Computed properties of ZrPtGa2 (Cmcm)

The starting structure is a calculated one from the Alexandria database (agm002213178).

We optimised the atoms and lattice with plane-wave r2SCAN in our DFT code, keeping the symmetry. For comparison we relaxed it with the hybrid HSE06 (our DFT code), PBEsol (our DFT code) and the machine-learned potential MACE-MPA-0.

Computing times, on virtual CPUs of a shared AMD EPYC server
Method | k-points | One run
r2SCAN (our DFT code) | 9×9×6 | 77 s on 1 CPU
PBEsol (our DFT code) | 9×9×6 | 49 s on 1 CPU
SCAN (VASP) | 9×9×6 | not given
MS0 (VASP) | 9×9×6 | not given
HSE06 (our DFT code) | 7×7×5 | 50 s on 6 CPUs
HISS (our DFT code) | 7×7×5 | 49 s on 6 CPUs
MACE-MPA-0 | n/a | under 1 s on 1 CPU
One run is the wall time to compute the 8-atom cell from scratch, at fixed geometry with those k-points, plus any analysis of its bands, orbitals and charges, which differs between methods.

HSE06 tends to make a metal's bands too wide and its moments too large, so a GGA is often nearer to measurement. The density of states is a broadened average over interpolated bands, and can be 20% or more from the value at the Fermi level itself.

{"space_group": "Cmcm (No. 63)", "abc_angstrom": [4.244, 9.875, 6.413], "angles": [90, 90, 90], "sites": [["Ga", "8f", 0, 0.6246, 0.0489], ["Zr", "4c", 0, 0.0799, 0.75], ["Pt", "4c", 0, 0.2069, 0.25]]}

Property | r2SCAN | HSE06 | PBEsol | MACE-MPA-0
Formation energy (eV/atom) | −0.864 | −0.932 | −0.829 | −0.774
Volume per atom (Å³) | 16.80 | 16.79 | 16.51 | 17.10
Bulk modulus (GPa) | n/a | 156 | 158 | 139
Density of states within 0.4 eV of E_F (states/eV per atom) | 0.38 | 0.32 | 0.41 | n/a
Shear modulus (GPa) | n/a | 73 | 65 | 52
Debye temperature from elasticity (K) | n/a | 341 | 323 | 291

It has no band gap in r2SCAN. It has none in HSE06 or HISS either.

At 0 K, r2SCAN finds no imaginary vibration at the zone centre.